Relaxed structures: Ti2HfCN2

Films of Ti2HfCN2 with (10-10) faces were cut to different thicknesses. Each has the bulk's composition, and bare surfaces. Indices refer to the conventional cell of the ordered crystal (P-3m1). The in-plane lattice was held at the bulk's, and all atoms relaxed.

Ti2HfCN2 (P-3m1), relaxed in r2SCAN (VASP):
{"group": "P-3m1", "cell": {"a": 3.116, "c": 7.512}, "sites": [["C", "1b", 0, 0, 0.5], ["Hf", "1a", 0, 0, 0], ["N", "2d", "1/3", "2/3", 0.1667], ["Ti", "2d", "1/3", "2/3", 0.6547]]}

The (10-10) surface of Ti2HfCN2 (P-3m1), 5.4 Å film, relaxed in r2SCAN (VASP):
12
Lattice="3.1155 0 0 0 7.5115 0 0 0 17.459" pbc="T T F"
N 0 1.263 6.678
Ti 0 5.017 6.796
Hf 1.558 0.159 7.295
C 1.558 3.891 7.405
Ti 0 2.538 8.131
N 0 6.248 8.314
N 1.558 1.264 9.145
Ti 1.558 4.974 9.328
C 0 3.621 10.054
Hf 0 7.353 10.164
Ti 1.558 2.494 10.663
N 1.558 6.249 10.781

The (10-10) surface of Ti2HfCN2 (P-3m1), 5.4 Å film, relaxed in PBEsol (VASP):
12
Lattice="3.0891 0 0 0 7.4581 0 0 0 17.459" pbc="T T F"
N 0 1.272 6.679
Ti 0 4.966 6.802
Hf 1.545 0.164 7.32
C 1.545 3.854 7.41
Ti 0 2.518 8.157
N 0 6.192 8.309
N 1.545 1.266 9.15
Ti 1.545 4.94 9.302
C 0 3.604 10.049
Hf 0 7.295 10.139
Ti 1.545 2.492 10.657
N 1.545 6.186 10.78

The (10-10) surface of Ti2HfCN2 (P-3m1), 8.0 Å film, relaxed in r2SCAN (VASP):
18
Lattice="3.1155 0 0 0 7.5115 0 0 0 20.1344" pbc="T T F"
N 0 1.305 6.684
Ti 0 4.996 6.77
Hf 1.558 0.179 7.238
C 1.558 3.882 7.43
Ti 0 2.551 8.191
N 0 6.239 8.285
N 1.558 1.252 9.143
Ti 1.558 4.965 9.263
Hf 0 0 10.067
C 0 3.756 10.067
Ti 1.558 2.546 10.871
N 1.558 6.26 10.992
N 0 1.273 11.85
Ti 0 4.961 11.944
C 1.558 3.629 12.704
Hf 1.558 7.333 12.897
Ti 0 2.515 13.365
N 0 6.207 13.45

The (10-10) surface of Ti2HfCN2 (P-3m1), 8.0 Å film, relaxed in PBEsol (VASP):
18
Lattice="3.0891 0 0 0 7.4581 0 0 0 20.1344" pbc="T T F"
N 0 1.314 6.69
Ti 0 4.945 6.792
Hf 1.545 0.189 7.277
C 1.545 3.84 7.44
Ti 0 2.532 8.231
N 0 6.184 8.282
N 1.545 1.262 9.14
Ti 1.545 4.938 9.27
Hf 0 0 10.067
C 0 3.729 10.067
Ti 1.545 2.521 10.865
N 1.545 6.196 10.994
N 0 1.274 11.852
Ti 0 4.926 11.903
C 1.545 3.618 12.694
Hf 1.545 7.269 12.858
Ti 0 2.513 13.343
N 0 6.144 13.444

The (10-10) surface of Ti2HfCN2 (P-3m1), 10.7 Å film, relaxed in r2SCAN (VASP):
24
Lattice="3.1155 0 0 0 7.5115 0 0 0 22.8098" pbc="T T F"
N 0 1.3 6.676
Ti 0 4.978 6.762
Hf 1.558 0.169 7.2
C 1.558 3.87 7.421
Ti 0 2.54 8.21
N 0 6.239 8.277
N 1.558 1.25 9.124
Ti 1.558 4.946 9.262
Hf 0 0.007 10.015
C 0 3.744 10.079
Ti 1.558 2.578 10.953
N 1.558 6.258 10.962
N 0 1.253 11.848
Ti 0 4.934 11.857
C 1.558 3.768 12.731
Hf 1.558 7.504 12.795
Ti 0 2.566 13.548
N 0 6.262 13.686
N 1.558 1.272 14.533
Ti 1.558 4.971 14.6
C 0 3.642 15.389
Hf 0 7.342 15.61
Ti 1.558 2.533 16.048
N 1.558 6.212 16.134

The (10-10) surface of Ti2HfCN2 (P-3m1), 10.7 Å film, relaxed in PBEsol (VASP):
24
Lattice="3.0891 0 0 0 7.4581 0 0 0 22.8098" pbc="T T F"
N 0 1.313 6.694
Ti 0 4.93 6.791
Hf 1.545 0.178 7.25
C 1.545 3.833 7.442
Ti 0 2.522 8.253
N 0 6.187 8.285
N 1.545 1.262 9.132
Ti 1.545 4.919 9.276
Hf 0 0.006 10.03
C 0 3.72 10.088
Ti 1.545 2.55 10.956
N 1.545 6.196 10.966
N 0 1.263 11.843
Ti 0 4.908 11.854
C 1.545 3.738 12.722
Hf 1.545 7.452 12.78
Ti 0 2.539 13.534
N 0 6.196 13.678
N 1.545 1.271 14.525
Ti 1.545 4.937 14.557
C 0 3.625 15.367
Hf 0 7.281 15.56
Ti 1.545 2.528 16.018
N 1.545 6.145 16.116
